Crystal record: W2MnRu3 (P4/mmm)

W2MnRu3 was derived from V2MnRu3 (P4/mmm) by replacing V by W.

How was it computed?
VASP relaxed the cell in PBEsol, with PBE PAW potentials (Mn_pv, Ru_pv, W_sv), a 500 eV cutoff, Gaussian smearing of 0.1 eV. A copy was also relaxed with the machine-learned potential PET-OMat-S.

Computing times, on virtual CPUs of a shared Intel Xeon server
Method | k-points | One run
PBEsol (VASP) | 12×12×4 | not given
mBEEF (VASP) | 12×12×4 | not given
r2SCAN (Quantum ESPRESSO) | 12×12×4 | 5.6 min on 16 CPUs
PET-OMat-S | n/a | under 1 s on 1 CPU
PBEsol+DMFT (w2dynamics) | 18×18×4 | not given
One run is the wall time to compute the 6-atom cell from scratch, at fixed geometry with those k-points, plus any analysis of its bands, orbitals and charges, which differs between methods. DMFT's k-points and times are for primitive cells, which can have fewer atoms, and one run covers its bands and all the iterations of its loop.

The cell's proportions changed by 39% as it relaxed. The formation energy's elemental references include antiferromagnetic fcc Mn. The anisotropy is the energy with the spins across an axis, as a mean over such directions, less that with them along it. Here that axis is the crystal's main axis of symmetry. It is the spin-orbit part alone, with no dipolar or shape energy, for a perfectly ordered crystal at 0 K, from the magnetic force theorem on a finer k-mesh than the one listed (in the first method, 24×24×6). In tests on 17 metals, PBEsol gave the measured sign for 16, but came within a factor of two for only 10. Bulk W2MnRu3 was computed with parallel spins. At its relaxed geometry under PBEsol, the lower of two antiparallel starts ends about 75 meV per magnetic atom lower, so the moment, gap and stability given are not the ground state's.

Where are the atoms?
The crystal is tetragonal (P4/mmm). Its primitive cell in JSON:
{"lattice_angstrom": [[2.7161, 0.0, 0.0], [0.0, 2.7161, 0.0], [0.0, 0.0, 11.1579]], "species": ["W", "W", "Mn", "Ru", "Ru", "Ru"], "fractional": [[0.0, 0.0, 0.327], [0.0, 0.0, 0.673], [0.0, 0.0, 0.0], [0.5, 0.5, 0.5], [0.5, 0.5, 0.1463], [0.5, 0.5, 0.8537]]}

What is known of its stability?
At 0 K, PET-OMat-S finds no imaginary vibration in a supercell of 24 atoms. In PBEsol it is unstable against its elements.

What does the calculation predict?
Formation energy (eV/atom): PBEsol gives 0.081, PET-OMat-S gives 0.074
Spin moment per atom (μB): PBEsol gives 0.09
Volume per atom (Å³): PBEsol gives 13.72, PET-OMat-S gives 14.28
Magnetocrystalline anisotropy (positive for an easy axis), in meV/atom: PBEsol gives 0.026

It has no band gap in PBEsol, and the states at the Fermi level are mainly Ru d and Mn d. With 15×15×5 k-points in place of 12×12×4, PBEsol gives a spin moment per atom of 0.00 μB. r2SCAN in the program Quantum ESPRESSO disagrees on the spin moment per atom, giving 0.36 μB. mBEEF in the program VASP disagrees on the spin moment per atom, giving 0.36 μB. Dynamical mean-field theory (PBEsol+DMFT in w2dynamics; U = 6 eV and J = 0.76 eV on Mn d; U = 4.7 eV and J = 0.62 eV on Ru d) describes the paramagnet at 600 K. Such results depend on U and J. The paramagnet is a metal whose quasiparticles are damped, so its mass enhancement is rough. It has a mass enhancement of 1.7 and unscreened d moments of up to 1.3 μB.